Relaxed structures: NaScHf2O6

Hydrostatic pressure was applied to NaScHf2O6. The atoms and the lattice relaxed at each pressure.

NaScHf2O6 (I-42m), unstable to distortion according to a learned potential, relaxed in PBE (GPAW):
{"group": "I-42m", "cell": {"a": 5.544, "c": 8.246}, "sites": [["Hf", "4d", 0, 0.5, 0.25], ["Na", "2a", 0, 0, 0], ["O", "4c", 0, 0.5, 0], ["O", "8i", 0.167, 0.167, 0.707], ["Sc", "2b", 0, 0, 0.5]]}

NaScHf2O6 (I-42m), at 4 GPa, relaxed in PBE (GPAW):
{"group": "I-42m", "cell": {"a": 5.491, "c": 8.214}, "sites": [["Hf", "4d", 0, 0.5, 0.25], ["Na", "2a", 0, 0, 0], ["O", "4c", 0, 0.5, 0], ["O", "8i", 0.1659, 0.1659, 0.7073], ["Sc", "2b", 0, 0, 0.5]]}

NaScHf2O6 (I-42m), at 8 GPa, relaxed in PBE (GPAW):
{"group": "I-42m", "cell": {"a": 5.445, "c": 8.183}, "sites": [["Hf", "4d", 0, 0.5, 0.25], ["Na", "2a", 0, 0, 0], ["O", "4c", 0, 0.5, 0], ["O", "8i", 0.1648, 0.1648, 0.7077], ["Sc", "2b", 0, 0, 0.5]]}

NaScHf2O6 (I-42m), at 16 GPa, relaxed in PBE (GPAW):
{"group": "I-42m", "cell": {"a": 5.364, "c": 8.124}, "sites": [["Hf", "4d", 0, 0.5, 0.25], ["Na", "2a", 0, 0, 0], ["O", "4c", 0, 0.5, 0], ["O", "8i", 0.1629, 0.1629, 0.7084], ["Sc", "2b", 0, 0, 0.5]]}
